Crystal record: HfZr3V2N6 (P-3m1)

HfZr3V2N6 was derived from HfZr3Mo2N6 (P-3m1; itself made from MoN by substitution) by replacing Mo by V.

Quantum ESPRESSO relaxed the cell in PBEsol, with GBRV 1.5 ultrasoft PBEsol pseudopotentials, cutoffs of 50 Ry for the orbitals and 400 Ry for the density, and Gaussian smearing of 0.1 eV. A copy was also relaxed with the machine-learned potential MACE-MPA-0 and PBE (VASP).

Computing times, on virtual CPUs of a shared server
Method | k-points | One run
PBEsol (Quantum ESPRESSO) | 12×12×2 | 6.5 min on 8 CPUs
PBE (VASP) | 12×12×2 | not given
r2SCAN (VASP) | 12×12×2 | not given
MACE-MPA-0 | n/a | under 1 s on 1 CPU
One run is the wall time to compute the 12-atom cell from scratch, at fixed geometry with those k-points, plus any analysis of its bands, orbitals and charges, which differs between methods.

The density of states is a broadened average over interpolated bands, and can be 20% or more from the value at the Fermi level itself. The properties listed below are for a state without spin. A further run found that under PBEsol a magnetic state lies lower, so the missing moment comes from the set-up and isn't that functional's prediction.

Property | PBEsol | MACE-MPA-0 | PBE
Formation energy (eV/atom) | −1.351 | −1.195 | −1.163
Volume per atom (Å³) | 10.94 | 11.28 | 11.32
Bulk modulus (GPa) | n/a | 226 | n/a
Density of states within 0.4 eV of E_F (states/eV per atom) | 0.63 | n/a | 0.65

It has no band gap in PBEsol, and the states at the Fermi level are mainly V d and Zr d.

At 0 K, MACE-MPA-0 finds it unstable, with imaginary vibration in a supercell of 48 atoms (down to 76i cm⁻¹).

The crystal is trigonal (P-3m1). Its primitive cell in fractional coordinates:
a, b, c = 3.033, 3.033, 16.472 Å; α, β, γ = 90°, 90°, 120°
N 0.6667 0.3333 0.0839
N 0.3333 0.6667 0.265
N 0.6667 0.3333 0.4099
N 0.3333 0.6667 0.5901
N 0.6667 0.3333 0.735
N 0.3333 0.6667 0.9161
Zr 0 0 0.1751
Zr 0 0 0.5
Zr 0 0 0.8249
V 0 0 0.3376
V 0 0 0.6624
Hf 0 0 0